Relaxed structures: In2Al5P3Sb4

One point defect at a time was put into In2Al5P3Sb4: Al vacancy (site 5 of 5); Al-on-P antisite (next to 1 Al and 3 In); Sb vacancy (site 2 of 4). The perfect cell has 42 atoms. Its lattice was held, and the atoms relaxed.

In2Al5P3Sb4 (Cm), relaxed in r2SCAN:
{"group": "Cm", "cell": {"a": 7.332, "b": 4.233, "c": 24.426, "beta": 95.74}, "sites": [["Al", "2a", 0.1475, 0, 0.4424], ["Al", "2a", 0.2147, 0.5, 0.144], ["Al", "2a", 0.3557, 0.5, 0.567], ["Al", "2a", 0.431, 0, 0.293], ["Al", "2a", 0.4983, 0.5, 0.9948], ["In", "2a", 0.0661, 0.5, 0.6983], ["In", "2a", 0.2877, 0, 0.8632], ["P", "2a", 0.1801, 0, 0.5401], ["P", "2a", 0.3228, 0, 0.9685], ["P", "2a", 0.388, 0.5, 0.6641], ["Sb", "2a", 0.0348, 0, 0.1045], ["Sb", "2a", 0.1046, 0.5, 0.8139], ["Sb", "2a", 0.2511, 0.5, 0.2535], ["Sb", "2a", 0.4676, 0, 0.4024]]}

In2Al5P3Sb4 (Cm), relaxed in PBEsol:
{"group": "Cm", "cell": {"a": 7.307, "b": 4.219, "c": 24.34, "beta": 95.74}, "sites": [["Al", "2a", 0.0019, 0, 0.0057], ["Al", "2a", 0.069, 0.5, 0.7067], ["Al", "2a", 0.1444, 0, 0.4335], ["Al", "2a", 0.2854, 0, 0.856], ["Al", "2a", 0.3523, 0.5, 0.5572], ["In", "2a", 0.2121, 0.5, 0.136], ["In", "2a", 0.4342, 0, 0.3026], ["P", "2a", 0.112, 0, 0.3359], ["P", "2a", 0.1771, 0.5, 0.0312], ["P", "2a", 0.3197, 0.5, 0.4592], ["Sb", "2a", 0.0323, 0.5, 0.5972], ["Sb", "2a", 0.2489, 0, 0.7464], ["Sb", "2a", 0.3957, 0, 0.1866], ["Sb", "2a", 0.4653, 0.5, 0.8958]]}

A neutral Al vacancy (site 5 of 5) in In2Al5P3Sb4 (Cm), 42-atom cell, spin-polarized, relaxed in r2SCAN:
41
Lattice="6.35 -3.6662 0 6.35 3.6662 0 -2.1167 1.2221 24.3034" pbc="T T T"
Sb 4.491 0.135 2.62
Sb 8.208 0.149 2.619
Sb 6.362 3.376 2.62
Al 2.124 1.223 3.468
Al 10.586 1.215 3.468
Sb 6.35 1.222 5.849
Sb 2.118 1.223 6.157
Sb 10.584 1.22 6.157
Al 6.35 -1.106 7.079
Al 4.334 2.386 7.083
Al 8.366 2.386 7.079
Sb 2.118 -1.222 9.751
Sb 6.351 -1.223 9.751
Sb 4.234 2.444 9.754
Al 4.236 0 10.734
Al 8.465 0.001 10.734
Al 6.352 3.664 10.734
P 0.001 0.001 13.118
P 4.233 -0.001 13.118
P 8.466 0 13.119
Al 2.118 1.223 13.761
Al 6.349 1.223 13.761
Al 10.583 1.221 13.761
P 2.118 1.223 16.131
P 6.347 1.224 16.131
P 10.583 1.22 16.131
In 2.116 -1.222 16.947
In 6.35 -1.222 16.947
In 4.232 2.445 16.962
Sb 6.35 -1.22 19.772
Sb 4.23 2.446 19.792
Sb 8.465 2.443 19.772
In 0.006 0.005 21.046
In 4.232 -0.008 21.046
In 8.457 0.005 21.052
P 0.005 0.006 23.579
P 4.23 -0.007 23.579
P 8.456 0.006 23.586
Al 2.123 1.227 24.265
Al 6.335 1.231 24.26
Al 4.233 4.88 24.265

A neutral Al vacancy (site 5 of 5) in In2Al5P3Sb4 (Cm), 42-atom cell, spin-polarized, relaxed in PBEsol:
41
Lattice="6.3278 -3.6533 0 6.3278 3.6533 0 -2.1093 1.2178 24.2182" pbc="T T T"
Sb 4.527 0.177 2.636
Sb 8.13 0.177 2.636
Sb 6.328 3.298 2.636
Al 4.219 -2.436 3.433
Al 2.11 1.217 3.433
Sb 6.327 1.218 5.714
Sb 4.218 -2.435 6.122
Sb 2.109 1.218 6.122
Al 6.327 -1.077 7.029
Al 4.339 2.366 7.03
Al 8.315 2.366 7.029
Sb 6.328 -1.215 9.699
Sb 4.22 2.435 9.7
Sb 8.435 2.434 9.699
Al 4.219 0.001 10.693
Al 8.434 0.001 10.694
Al 6.328 3.652 10.693
P 0.001 0.003 13.077
P 4.216 -0.002 13.077
P 8.437 0 13.078
Al 2.111 1.219 13.711
Al 6.326 1.219 13.708
Al 10.546 1.216 13.711
P 2.113 1.219 16.082
P 6.325 1.22 16.08
P 10.547 1.214 16.082
In 2.109 -1.218 16.892
In 6.328 -1.218 16.892
In 4.219 2.435 16.915
Sb 2.108 -1.218 19.709
Sb 6.327 -1.217 19.709
Sb 4.219 2.435 19.74
In 0.012 0.008 20.994
In 4.218 -0.014 20.994
In 8.425 0.007 20.994
P 0.012 0.006 23.521
P 4.219 -0.013 23.521
P 8.427 0.006 23.521
Al 2.123 1.225 24.195
Al 6.315 1.225 24.195
Al 4.219 4.855 24.195

A neutral Al-on-P antisite (next to 1 Al and 3 In) in In2Al5P3Sb4 (Cm), 42-atom cell, spin-polarized, relaxed in r2SCAN:
42
Lattice="6.35 -3.6662 0 6.35 3.6662 0 -2.1167 1.2221 24.3034" pbc="T T T"
Sb 0.001 0 2.559
Sb 4.234 -0.001 2.559
Sb 8.469 -0.001 2.571
Al 4.236 -2.443 3.513
Al 2.117 1.219 3.513
Al 6.349 1.223 3.51
Sb 4.233 -2.443 6.166
Sb 2.115 1.222 6.166
Sb 6.347 1.224 6.162
Al 6.349 -1.219 7.114
Al 4.231 2.445 7.115
Al 8.464 2.443 7.114
Sb 6.348 -1.213 9.764
Sb 4.236 2.443 9.766
Sb 8.458 2.441 9.764
Al -0.003 0.01 10.729
Al 4.223 -0.003 10.729
Al 8.47 -0.002 10.732
P -0.003 0.017 13.096
P 4.217 -0.005 13.096
P 8.475 -0.005 13.1
Al 6.343 1.226 13.632
Al 4.231 -2.442 13.785
Al 2.113 1.223 13.785
P 4.236 -2.445 16.136
P 2.119 1.22 16.136
Al 6.354 1.22 16.26
In 6.351 -1.29 16.903
In 2.176 -1.189 16.903
In 4.174 2.478 16.897
Sb 6.352 -1.255 19.775
Sb 2.146 -1.207 19.775
Sb 4.214 2.456 19.768
In 4.253 0.012 21.03
In 8.449 0.01 21.024
In 6.35 3.643 21.03
P 4.244 0.003 23.585
P 8.464 0.001 23.58
P 6.353 3.655 23.585
Al 4.237 -2.446 24.203
Al 2.12 1.22 24.203
Al 6.354 1.22 24.219

A neutral Al-on-P antisite (next to 1 Al and 3 In) in In2Al5P3Sb4 (Cm), 42-atom cell, spin-polarized, relaxed in PBEsol (doubtful):
42
Lattice="6.3278 -3.6533 0 6.3278 3.6533 0 -2.1093 1.2178 24.2182" pbc="T T T"
Sb 0 0.002 2.533
Sb 4.217 0 2.533
Sb 8.438 0 2.55
Al 4.221 -2.434 3.496
Al 2.109 1.214 3.496
Al 6.324 1.22 3.49
Sb 4.22 -2.435 6.143
Sb 2.109 1.216 6.143
Sb 6.325 1.219 6.135
Al 6.329 -1.214 7.097
Al 4.218 2.436 7.099
Al 8.435 2.433 7.097
Sb 6.328 -1.206 9.74
Sb 4.226 2.431 9.743
Sb 8.427 2.429 9.74
Al 0 0.011 10.712
Al 4.209 -0.005 10.712
Al 8.444 -0.004 10.718
P -0.002 0.022 13.074
P 4.199 -0.01 13.074
P 8.451 -0.008 13.081
Al 6.32 1.222 13.623
Al 4.218 -2.434 13.735
Al 2.107 1.217 13.735
P 4.225 -2.435 16.091
P 2.112 1.212 16.091
Al 6.334 1.214 16.194
In 6.335 -1.285 16.836
In 2.171 -1.191 16.836
In 4.164 2.467 16.822
Sb 6.325 -1.261 19.688
Sb 2.145 -1.194 19.688
Sb 4.183 2.456 19.678
In 8.401 0.021 20.947
In 4.254 0.025 20.951
In 6.324 3.61 20.951
P 4.227 0.006 23.496
P 8.431 0.004 23.494
P 6.327 3.643 23.496
Al 4.219 -2.436 24.096
Al 2.11 1.217 24.096
Al 6.329 1.217 24.119

A neutral Sb vacancy (site 2 of 4) in In2Al5P3Sb4 (Cm), 42-atom cell, relaxed in r2SCAN:
41
Lattice="6.35 -3.6662 0 6.35 3.6662 0 -2.1167 1.2221 24.3034" pbc="T T T"
Sb 4.123 0.073 2.647
Sb 6.231 3.724 2.647
Sb 8.275 0.11 2.655
Al 2.003 1.322 3.589
Al 10.44 1.269 3.589
Al 6.16 1.331 3.772
Sb 10.343 1.284 6.241
Sb 1.942 1.399 6.241
Sb 5.99 1.429 6.511
Al 1.923 -1.06 7.18
Al 6.113 -1.136 7.18
Al 3.81 2.688 7.679
Sb 6.389 -1.492 9.794
Sb 2.37 -1.122 9.794
Al 8.828 -0.209 10.219
Al 4.648 0.369 10.675
Al 6.237 3.122 10.675
P 8.704 -0.138 12.769
P 4.419 -0.066 13.034
P 6.499 3.538 13.034
Al 6.536 1.114 13.633
Al 10.737 1.098 13.596
Al 2.3 1.151 13.596
P 6.51 1.129 16.031
P 10.698 1.15 16.004
P 2.236 1.158 16.004
In 4.363 2.368 16.827
In 2.246 -1.281 16.86
In 6.466 -1.306 16.86
Sb 2.119 -1.219 19.73
Sb 6.348 -1.226 19.73
Sb 4.235 2.443 19.716
In 4.225 0.008 21.015
In 8.458 0.004 21.014
In 6.338 3.668 21.015
P -0.062 0.041 23.58
P 4.167 0.032 23.58
P 8.393 0.042 23.588
Al 2.053 1.269 24.271
Al 6.253 1.277 24.278
Al 10.511 1.253 24.271

A neutral Sb vacancy (site 2 of 4) in In2Al5P3Sb4 (Cm), 42-atom cell, relaxed in PBEsol:
41
Lattice="6.3278 -3.6533 0 6.3278 3.6533 0 -2.1093 1.2178 24.2182" pbc="T T T"
Sb 4.112 0.076 2.636
Sb 8.227 0.121 2.642
Sb 6.208 3.707 2.636
Al 1.996 1.323 3.582
Al 10.398 1.262 3.582
Al 6.128 1.332 3.798
Sb 10.282 1.247 6.228
Sb 1.951 1.431 6.228
Sb 5.923 1.451 6.532
Al 6.076 -1.135 7.186
Al 1.911 -1.041 7.186
Al 3.777 2.69 7.806
Sb 6.349 -1.53 9.79
Sb 2.389 -1.082 9.79
Al 8.772 -0.194 10.185
Al 4.683 0.442 10.624
Al 6.176 3.029 10.624
P 8.678 -0.14 12.709
P 4.414 -0.073 12.973
P 6.488 3.52 12.973
Al 2.299 1.137 13.521
Al 10.711 1.093 13.521
Al 6.521 1.105 13.566
P 2.233 1.15 15.929
P 10.667 1.144 15.929
P 6.496 1.12 15.964
In 4.355 2.356 16.745
In 2.247 -1.28 16.783
In 6.45 -1.307 16.783
Sb 2.114 -1.217 19.646
Sb 6.329 -1.223 19.646
Sb 4.221 2.434 19.629
In 4.214 0.007 20.931
In 8.432 0.002 20.935
In 6.318 3.653 20.931
P -0.056 0.039 23.492
P 4.156 0.028 23.492
P 8.366 0.04 23.503
Al 10.479 1.245 24.171
Al 2.052 1.261 24.171
Al 6.233 1.272 24.179
